Computed properties of Hg2MgZn3Se6 (P1)

Hg2MgZn3Se6 was built from HgZn2Se3 (Imm2; itself made from ZnSe by substitution) by replacing 25% of the Zn by Mg in an ordered pattern.

VASP relaxed the cell in PBEsol, with PBE PAW potentials (Mg, Zn, Se, Hg), a 450 eV cutoff, Gaussian smearing of 0.02 eV. That geometry also served for the hybrid HSE06@PBE (GPAW). A copy was also relaxed with the machine-learned potential MACE-MPA-0.

Computing times, on virtual CPUs of a shared server
Method | k-points | One run
PBEsol (VASP) | 5×5×4 | not given
HSE06@PBE (GPAW) | 3×3×2 | 3.2 min on 6 CPUs
MACE-MPA-0 | n/a | under 1 s on 1 CPU
One run is the wall time to compute the 12-atom cell from scratch, at fixed geometry with those k-points, plus any analysis of its bands, orbitals and charges, which differs between methods.

Spin-orbit coupling is left out of the properties listed below, though the crystal holds Hg.

The crystal is triclinic, P1 (No. 1), with a = 7.160 Å, b = 7.163 Å, c = 7.172 Å, α = 99.7°, β = 99.6°, γ = 119.9°. Its sites are Mg (0.168, 0.830, 0.502); Zn (0.669, 0.329, 0.000), (0.334, 0.667, 0.001), (0.829, 0.169, 0.499); Se (0.797, 0.445, 0.363), (0.313, 0.959, 0.881), (0.611, 0.607, 0.891), (0.106, 0.118, 0.388), (0.466, 0.807, 0.364), (0.956, 0.311, 0.865); Hg (0.999, 0.005, 0.996), (0.502, 0.503, 0.500).

Property | Method and value
Band gap (eV) | PBEsol gives 0.48, HSE06@PBE gives 1.46
Formation energy (eV/atom) | PBEsol gives −0.588, MACE-MPA-0 gives −0.629
Volume per atom (Å³) | PBEsol gives 25.03, MACE-MPA-0 gives 26.48
Bulk modulus (GPa) | MACE-MPA-0 gives 48

In PBEsol the gap is direct in this ordered cell; the valence edge is mainly Se p; the conduction edge is mainly Se s, Zn s and Hg s.

At 0 K, MACE-MPA-0 finds no imaginary vibration at the zone centre. Its PBEsol energy of mixing from HgZn2Se3 and HgMg2Se3 in the Imm2 structure is +4 meV/atom.